Relaxed structures: NbWS2Se2

In NbWS2Se2, one S atom in 8 was replaced by P or I. All runs used one cell of 24 atoms, in which the atoms and the lattice relaxed.

P substituting for S in NbWS2Se2 (P-6m2), 1 in 8, relaxed in PBE+D3(BJ):
{"group": "P3m1", "cell": {"a": 6.566, "c": 12.268}, "sites": [["Nb", "1a", 0, 0, 0.5004], ["Nb", "3d", 0.5007, 0.0015, 0.4986], ["P", "1a", 0, 0, 0.1272], ["S", "1a", 0, 0, 0.8768], ["S", "3d", 0.0028, 0.5014, 0.8768], ["S", "3d", 0.5005, 0.0009, 0.1248], ["Se", "1b", "1/3", "2/3", 0.3578], ["Se", "1b", "1/3", "2/3", 0.6395], ["Se", "3d", 0.3304, 0.1652, 0.3571], ["Se", "3d", 0.334, 0.167, 0.6409], ["W", "1b", "1/3", "2/3", 0.0013], ["W", "3d", 0.3331, 0.1666, 0.0009]]}

I substituting for S in NbWS2Se2 (P-6m2), 1 in 8, relaxed in PBE+D3(BJ):
{"group": "P3m1", "cell": {"a": 6.594, "c": 12.473}, "sites": [["I", "1a", 0, 0, 0.1517], ["Nb", "1a", 0, 0, 0.5021], ["Nb", "3d", 0.0057, 0.5028, 0.5024], ["S", "1a", 0, 0, 0.8778], ["S", "3d", 0.0004, 0.5002, 0.1176], ["S", "3d", 0.5002, 0.0004, 0.8708], ["Se", "1b", "1/3", "2/3", 0.361], ["Se", "1b", "1/3", "2/3", 0.6427], ["Se", "3d", 0.3335, 0.1667, 0.6398], ["Se", "3d", 0.336, 0.168, 0.3648], ["W", "1b", "1/3", "2/3", 0.9945], ["W", "3d", 0.3418, 0.1709, 0.9948]]}
